Relaxed structures: PdZnAl4

In PdZnAl4, one Zn atom in 4 was replaced by Ga or In. All runs used one cell of 24 atoms, in which the atoms and the lattice relaxed.

PdZnAl4 (R-3m), relaxed in TPSS (VASP):
{"group": "R-3m", "cell": {"a": 4.165, "c": 20.648}, "sites": [["Al", "6c", 0, 0, 0.1221], ["Al", "6c", 0, 0, 0.3736], ["Pd", "3a", 0, 0, 0], ["Zn", "3b", 0, 0, 0.5]]}

Ga substituting for Zn in PdZnAl4 (R-3m), 1 in 4, relaxed in PBEsol (VASP):
{"group": "R-3m", "cell": {"a": 8.337, "c": 20.631}, "sites": [["Al", "6c", 0, 0, 0.1214], ["Al", "6c", 0, 0, 0.3715], ["Al", "18h", 0.0011, 0.5005, 0.6272], ["Al", "18h", 0.0067, 0.5033, 0.8791], ["Ga", "3b", 0, 0, 0.5], ["Pd", "3a", 0, 0, 0], ["Pd", "9e", 0, 0.5, 0], ["Zn", "9d", 0, 0.5, 0.5]]}

In substituting for Zn in PdZnAl4 (R-3m), 1 in 4, relaxed in PBEsol (VASP):
{"group": "R-3m", "cell": {"a": 8.408, "c": 20.76}, "sites": [["Al", "6c", 0, 0, 0.1334], ["Al", "6c", 0, 0, 0.3793], ["Al", "18h", 0.0025, 0.5012, 0.128], ["Al", "18h", 0.0197, 0.5098, 0.3805], ["In", "3a", 0, 0, 0], ["Pd", "3b", 0, 0, 0.5], ["Pd", "9d", 0, 0.5, 0.5], ["Zn", "9e", 0, 0.5, 0]]}

In substituting for Zn in PdZnAl4 (R-3m), 1 in 4, relaxed in TPSS (VASP):
{"group": "R-3m", "cell": {"a": 8.433, "c": 20.823}, "sites": [["Al", "6c", 0, 0, 0.1335], ["Al", "6c", 0, 0, 0.3791], ["Al", "18h", 0.0025, 0.5013, 0.1277], ["Al", "18h", 0.0207, 0.5103, 0.3804], ["In", "3a", 0, 0, 0], ["Pd", "3b", 0, 0, 0.5], ["Pd", "9d", 0, 0.5, 0.5], ["Zn", "9e", 0, 0.5, 0]]}
